Relaxed structures: PtPdAu6

Biaxial strain was applied to PtPdAu6 in the (001) plane. Positive strain is tensile. The atoms and the rest of the lattice relaxed, so that the only stress is the imposed one.

PtPdAu6 (P4/mmm), -2.4% biaxial strain in the (001) plane, relaxed in PBE (VASP):
{"group": "P4/mmm", "cell": {"a": 4.014, "c": 8.505}, "sites": [["Au", "1c", 0.5, 0.5, 0], ["Au", "1d", 0.5, 0.5, 0.5], ["Au", "4i", 0, 0.5, 0.2508], ["Pd", "1b", 0, 0, 0.5], ["Pt", "1a", 0, 0, 0]]}

PtPdAu6 (P4/mmm), -1.2% biaxial strain in the (001) plane, relaxed in PBE (VASP):
{"group": "P4/mmm", "cell": {"a": 4.063, "c": 8.33}, "sites": [["Au", "1c", 0.5, 0.5, 0], ["Au", "1d", 0.5, 0.5, 0.5], ["Au", "4i", 0, 0.5, 0.2507], ["Pd", "1b", 0, 0, 0.5], ["Pt", "1a", 0, 0, 0]]}

PtPdAu6 (P4/mmm), +1.2% biaxial strain in the (001) plane, relaxed in PBE (VASP):
{"group": "P4/mmm", "cell": {"a": 4.162, "c": 7.989}, "sites": [["Au", "1c", 0.5, 0.5, 0], ["Au", "1d", 0.5, 0.5, 0.5], ["Au", "4i", 0, 0.5, 0.2505], ["Pd", "1b", 0, 0, 0.5], ["Pt", "1a", 0, 0, 0]]}

PtPdAu6 (P4/mmm), +2.4% biaxial strain in the (001) plane, relaxed in PBE (VASP):
{"group": "P4/mmm", "cell": {"a": 4.212, "c": 7.823}, "sites": [["Au", "1c", 0.5, 0.5, 0], ["Au", "1d", 0.5, 0.5, 0.5], ["Au", "4i", 0, 0.5, 0.2505], ["Pd", "1b", 0, 0, 0.5], ["Pt", "1a", 0, 0, 0]]}

PtPdAu6 (P4/mmm), +2.4% biaxial strain in the (001) plane, other dimensions held, relaxed in PBE (VASP):
{"group": "P4/mmm", "cell": {"a": 4.212, "c": 8.162}, "sites": [["Au", "1c", 0.5, 0.5, 0], ["Au", "1d", 0.5, 0.5, 0.5], ["Au", "4i", 0, 0.5, 0.25], ["Pd", "1b", 0, 0, 0.5], ["Pt", "1a", 0, 0, 0]]}
